AgNa2AsS4 (Pmn21)

This crystal was modelled from AgCu2PS4 (Pmn21) by replacing P by As, then replacing Cu by Na.

We optimised the atoms and lattice with plane-wave r2SCAN in VASP, keeping the symmetry. We then ran the hybrid HSE06 (VASP) on the result. For comparison we relaxed it with PBEsol (GPAW).

Computing times, on virtual CPUs of a shared Intel Xeon server
Method | k-points | One run
r2SCAN (VASP) | 4×5×5 | not given
r2SCAN (GPAW) | 4×5×5 | 17 min on 8 CPUs
PBEsol (GPAW) | 4×5×5 | 3.1 min on 6 CPUs
HSE06 (VASP) | 2×3×3 | not given
One run is the wall time to compute the 16-atom cell from scratch, at fixed geometry with those k-points, plus any analysis of its bands, orbitals and charges, which differs between methods.

An atom moved by 0.8 Å as the cell relaxed, so its bonds may not be those that it was built with. The formation energy's elemental references include the S8 molecule.

The crystal is orthorhombic (Pmn21). Its primitive cell in extended XYZ format, in Å:
16
Lattice="7.8672 0 0 0 7.4269 0 0 0 6.7926" pbc="T T T"
As 0 1.368 3.391
As 3.934 6.059 6.787
S 0 6.894 2.359
S 3.934 0.533 5.755
S 0 1.069 5.533
S 3.934 6.358 2.137
S 1.766 2.539 2.819
S 2.168 4.888 6.215
S 6.101 2.539 2.819
S 5.699 4.888 6.215
Na 1.875 5.25 3.49
Na 2.059 2.177 0.094
Na 5.992 5.25 3.49
Na 5.809 2.177 0.094
Ag 0 6.163 6.61
Ag 3.934 1.264 3.213

Property | r2SCAN | HSE06 | PBEsol
Band gap (eV) | 1.91 | 2.71 | 1.34
Formation energy (eV/atom) | −0.640 | n/a | −0.505
Volume per atom (Å³) | 24.81 | n/a | 24.40
Harmonic-mean electron mass (m_e) | 0.364 | n/a | 0.312
Harmonic-mean hole mass (m_e) | 1.20 | n/a | 1.09

In r2SCAN the gap is nearly direct; the valence edge is mainly S p and Ag d; the conduction edge is mainly S p, S s and As s.

At 0 K, the machine-learned potential MACE-MPA-0 finds no imaginary vibration in a supercell of 32 atoms.